Relaxed structures: MgSc3Ru2

In MgSc3Ru2, one Ru atom in 8 was replaced by Ni, Ir or Pt. All runs used one cell of 24 atoms, in which the atoms and the lattice relaxed.

MgSc3Ru2 (P4/mmm), relaxed in r2SCAN+rVV10:
{"group": "P4/mmm", "cell": {"a": 3.231, "c": 10.749}, "sites": [["Mg", "1d", 0.5, 0.5, 0.5], ["Ru", "2h", 0.5, 0.5, 0.1523], ["Sc", "1a", 0, 0, 0], ["Sc", "2g", 0, 0, 0.2858]]}

Ni substituting for Ru in MgSc3Ru2 (P4/mmm), 1 in 8, relaxed in r2SCAN:
{"group": "I4mm", "cell": {"a": 6.461, "c": 21.638}, "sites": [["Mg", "2a", 0, 0, 0.5012], ["Mg", "2a", 0, 0, 0.9989], ["Mg", "4b", 0, 0.5, 0.4997], ["Ni", "2a", 0, 0, 0.3241], ["Ru", "2a", 0, 0, 0.1747], ["Ru", "2a", 0, 0, 0.6742], ["Ru", "2a", 0, 0, 0.8268], ["Ru", "4b", 0, 0.5, 0.1744], ["Ru", "4b", 0, 0.5, 0.3265], ["Sc", "8c", 0.2489, 0.2489, 0.7496], ["Sc", "8c", 0.2492, 0.2492, 0.1074], ["Sc", "8c", 0.2499, 0.2499, 0.8927]]}

Ni substituting for Ru in MgSc3Ru2 (P4/mmm), 1 in 8, relaxed in PBEsol:
{"group": "I4mm", "cell": {"a": 6.397, "c": 21.503}, "sites": [["Mg", "2a", 0, 0, 0.501], ["Mg", "2a", 0, 0, 0.9988], ["Mg", "4b", 0, 0.5, 0.4996], ["Ni", "2a", 0, 0, 0.324], ["Ru", "2a", 0, 0, 0.1748], ["Ru", "2a", 0, 0, 0.6745], ["Ru", "2a", 0, 0, 0.8266], ["Ru", "4b", 0, 0.5, 0.1746], ["Ru", "4b", 0, 0.5, 0.3264], ["Sc", "8c", 0.2492, 0.2492, 0.7498], ["Sc", "8c", 0.2493, 0.2493, 0.1072], ["Sc", "8c", 0.2499, 0.2499, 0.3928]]}

Ni substituting for Ru in MgSc3Ru2 (P4/mmm), 1 in 8, relaxed in r2SCAN+rVV10:
{"group": "I4mm", "cell": {"a": 6.442, "c": 21.549}, "sites": [["Mg", "2a", 0, 0, 0.5013], ["Mg", "2a", 0, 0, 0.9989], ["Mg", "4b", 0, 0.5, 0.4997], ["Ni", "2a", 0, 0, 0.324], ["Ru", "2a", 0, 0, 0.1747], ["Ru", "2a", 0, 0, 0.6742], ["Ru", "2a", 0, 0, 0.8268], ["Ru", "4b", 0, 0.5, 0.1744], ["Ru", "4b", 0, 0.5, 0.3264], ["Sc", "8c", 0.2489, 0.2489, 0.7496], ["Sc", "8c", 0.2492, 0.2492, 0.1071], ["Sc", "8c", 0.2499, 0.2499, 0.393]]}

Ir substituting for Ru in MgSc3Ru2 (P4/mmm), 1 in 8, relaxed in r2SCAN:
{"group": "I4mm", "cell": {"a": 6.471, "c": 21.677}, "sites": [["Ir", "2a", 0, 0, 0.3253], ["Mg", "2a", 0, 0, 0.0003], ["Mg", "2a", 0, 0, 0.5012], ["Mg", "4b", 0, 0.5, 0.0001], ["Ru", "2a", 0, 0, 0.1739], ["Ru", "2a", 0, 0, 0.6737], ["Ru", "2a", 0, 0, 0.8262], ["Ru", "4b", 0, 0.5, 0.1739], ["Ru", "4b", 0, 0.5, 0.3261], ["Sc", "8c", 0.2489, 0.2489, 0.8929], ["Sc", "8c", 0.249, 0.249, 0.7495], ["Sc", "8c", 0.2496, 0.2496, 0.1074]]}

Ir substituting for Ru in MgSc3Ru2 (P4/mmm), 1 in 8, relaxed in PBEsol:
{"group": "I4mm", "cell": {"a": 6.404, "c": 21.571}, "sites": [["Ir", "2a", 0, 0, 0.325], ["Mg", "2a", 0, 0, 0.0004], ["Mg", "2a", 0, 0, 0.501], ["Mg", "4b", 0, 0.5, 0.0001], ["Ru", "2a", 0, 0, 0.1742], ["Ru", "2a", 0, 0, 0.6739], ["Ru", "2a", 0, 0, 0.8261], ["Ru", "4b", 0, 0.5, 0.1741], ["Ru", "4b", 0, 0.5, 0.3259], ["Sc", "8c", 0.2488, 0.2488, 0.893], ["Sc", "8c", 0.2489, 0.2489, 0.7495], ["Sc", "8c", 0.2496, 0.2496, 0.1073]]}

Ir substituting for Ru in MgSc3Ru2 (P4/mmm), 1 in 8, relaxed in r2SCAN+rVV10:
{"group": "I4mm", "cell": {"a": 6.453, "c": 21.58}, "sites": [["Ir", "2a", 0, 0, 0.3252], ["Mg", "2a", 0, 0, 0.0003], ["Mg", "2a", 0, 0, 0.5012], ["Mg", "4b", 0, 0.5, 0.0001], ["Ru", "2a", 0, 0, 0.174], ["Ru", "2a", 0, 0, 0.6737], ["Ru", "2a", 0, 0, 0.8262], ["Ru", "4b", 0, 0.5, 0.1739], ["Ru", "4b", 0, 0.5, 0.326], ["Sc", "8c", 0.2489, 0.2489, 0.7495], ["Sc", "8c", 0.249, 0.249, 0.8932], ["Sc", "8c", 0.2496, 0.2496, 0.1071]]}

Pt substituting for Ru in MgSc3Ru2 (P4/mmm), 1 in 8, relaxed in r2SCAN:
{"group": "I4mm", "cell": {"a": 6.475, "c": 21.714}, "sites": [["Mg", "2a", 0, 0, 0.0006], ["Mg", "2a", 0, 0, 0.5018], ["Mg", "4b", 0, 0.5, 0.0002], ["Pt", "2a", 0, 0, 0.3247], ["Ru", "2a", 0, 0, 0.1738], ["Ru", "2a", 0, 0, 0.6735], ["Ru", "2a", 0, 0, 0.8266], ["Ru", "4b", 0, 0.5, 0.174], ["Ru", "4b", 0, 0.5, 0.3265], ["Sc", "8c", 0.2465, 0.2465, 0.8937], ["Sc", "8c", 0.247, 0.247, 0.7486], ["Sc", "8c", 0.2491, 0.2491, 0.1071]]}

Pt substituting for Ru in MgSc3Ru2 (P4/mmm), 1 in 8, relaxed in PBEsol:
{"group": "I4mm", "cell": {"a": 6.408, "c": 21.6}, "sites": [["Mg", "2a", 0, 0, 0.0007], ["Mg", "2a", 0, 0, 0.5014], ["Mg", "4b", 0, 0.5, 0.0001], ["Pt", "2a", 0, 0, 0.3244], ["Ru", "2a", 0, 0, 0.174], ["Ru", "2a", 0, 0, 0.6738], ["Ru", "2a", 0, 0, 0.8264], ["Ru", "4b", 0, 0.5, 0.1741], ["Ru", "4b", 0, 0.5, 0.3264], ["Sc", "8c", 0.2463, 0.2463, 0.8939], ["Sc", "8c", 0.2471, 0.2471, 0.7487], ["Sc", "8c", 0.2492, 0.2492, 0.107]]}

Pt substituting for Ru in MgSc3Ru2 (P4/mmm), 1 in 8, relaxed in r2SCAN+rVV10:
{"group": "I4mm", "cell": {"a": 6.456, "c": 21.622}, "sites": [["Mg", "2a", 0, 0, 0.0006], ["Mg", "2a", 0, 0, 0.5018], ["Mg", "4b", 0, 0.5, 0.0002], ["Pt", "2a", 0, 0, 0.3246], ["Ru", "2a", 0, 0, 0.1739], ["Ru", "2a", 0, 0, 0.6735], ["Ru", "2a", 0, 0, 0.8265], ["Ru", "4b", 0, 0.5, 0.174], ["Ru", "4b", 0, 0.5, 0.3265], ["Sc", "8c", 0.2466, 0.2466, 0.894], ["Sc", "8c", 0.247, 0.247, 0.7486], ["Sc", "8c", 0.2491, 0.2491, 0.1068]]}
